Computed properties of CdZn4Te5 (Cm)

The starting structure is that of ZnTe (F-43m), with 1/5 of the Zn replaced by Cd in one ordered arrangement.

Structure relaxed by HSE06 in our DFT code. Also run on that structure: SCAN+rVV10 (VASP). Relaxed separately: r2SCAN (our DFT code) and the machine-learned potential SevenNet-l3i5.

Computing times, on virtual CPUs of a shared AMD EPYC server
Method | k-points | One run
HSE06 (our DFT code) | 6×6×6 | 4.8 min on 12 CPUs
r2SCAN (our DFT code) | 6×6×6 | 1.8 min on 2 CPUs
SCAN+rVV10 (VASP) | 6×6×6 | not given
r2SCAN+D4 (our DFT code) | 6×6×6 | 89 s on 2 CPUs
sX-LDA (VASP) | 4×4×4 | not given
SevenNet-l3i5 | n/a | under 1 s on 1 CPU
One run is the wall time to compute the 10-atom cell from scratch, at fixed geometry with those k-points, plus any analysis of its bands, orbitals and charges, which differs between methods.

Spin-orbit coupling is left out of the properties listed below, though the crystal holds Te. SCAN+rVV10 is the meta-GGA SCAN with nonlocal correlation for dispersion forces. SCAN+rVV10 typically makes a semiconductor's gap 0.8 eV too narrow.

The crystal is monoclinic (Cm). Its primitive cell in fractional coordinates:
a, b, c = 4.397, 7.624, 9.863 Å; α, β, γ = 75.01°, 77.12°, 73.24°
Zn 0.1975 0.8965 0.7085
Zn 0.4034 0.3018 0.8914
Zn 0.9965 0.5043 0.5027
Zn 0.6034 0.6961 0.0971
Cd 0.7985 0.1014 0.3015
Te 0.7961 0.843 0.5647
Te 0.4101 0.0468 0.1329
Te 0.0023 0.2494 0.746
Te 0.5894 0.4684 0.3529
Te 0.2026 0.6424 0.9523

Zn has 4 Te at 2.65 to 2.68 Å; Cd has 4 Te at 2.81 to 2.82 Å.

Property | HSE06 | r2SCAN | SevenNet-l3i5 | SCAN+rVV10
Band gap (eV) | 1.95 | 1.59 | n/a | 1.28
Formation energy (eV/atom) | −0.609 | −0.559 | −0.478 | n/a
Volume per atom (Å³) | 30.18 | 29.79 | 30.84 | n/a
Bulk modulus (GPa) | n/a | n/a | 42 | n/a
Harmonic-mean electron mass (m_e) | n/a | 0.106 | n/a | 0.088
Harmonic-mean hole mass (m_e) | n/a | 0.23 | n/a | 0.20

In HSE06 the gap is direct.

A sample of this composition has been made, with a cell that fits F-43m (Katayama et al., 2003).

At 0 K, PBEsol in our DFT code finds no imaginary vibration at the zone centre.